Relaxed structures: Sr2HfZrO6

In Sr2HfZrO6, one Sr atom in 8 was replaced by K or La. All runs used one cell of 40 atoms, in which the atoms and the lattice relaxed.

K substituting for Sr in Sr2HfZrO6 (I4/m), 1 in 8, spin-polarized, relaxed in PBE (VASP):
{"group": "I-4", "cell": {"a": 8.231, "c": 16.705}, "sites": [["Hf", "8g", 0.2489, 0.7506, 0.3749], ["K", "2c", 0, 0.5, 0.25], ["O", "8g", 0.0009, 0.302, 0.6233], ["O", "8g", 0.001, 0.7976, 0.8781], ["O", "8g", 0.0014, 0.2896, 0.1174], ["O", "8g", 0.0015, 0.8029, 0.3715], ["O", "8g", 0.2397, 0.2405, 0.5005], ["O", "8g", 0.2403, 0.7407, 0.7506], ["Sr", "2a", 0, 0, 0], ["Sr", "2b", 0, 0, 0.5], ["Sr", "2d", 0, 0.5, 0.75], ["Sr", "4e", 0, 0, 0.2481], ["Sr", "4f", 0, 0.5, 0.502], ["Zr", "8g", 0.2482, 0.25, 0.3748]]}

La substituting for Sr in Sr2HfZrO6 (I4/m), 1 in 8, relaxed in PBE (VASP):
{"group": "I-4", "cell": {"a": 8.193, "c": 16.749}, "sites": [["Hf", "8g", 0.2491, 0.25, 0.1249], ["La", "2c", 0, 0.5, 0.25], ["O", "8g", 0.0012, 0.8042, 0.3781], ["O", "8g", 0.0013, 0.3136, 0.1273], ["O", "8g", 0.0016, 0.8059, 0.8711], ["O", "8g", 0.0017, 0.3028, 0.6274], ["O", "8g", 0.2381, 0.7385, 0.2507], ["O", "8g", 0.243, 0.2433, 0.0008], ["Sr", "2a", 0, 0, 0], ["Sr", "2b", 0, 0, 0.5], ["Sr", "2d", 0, 0.5, 0.75], ["Sr", "4e", 0, 0, 0.2526], ["Sr", "4f", 0, 0.5, 0.0003], ["Zr", "8g", 0.2494, 0.7504, 0.1248]]}
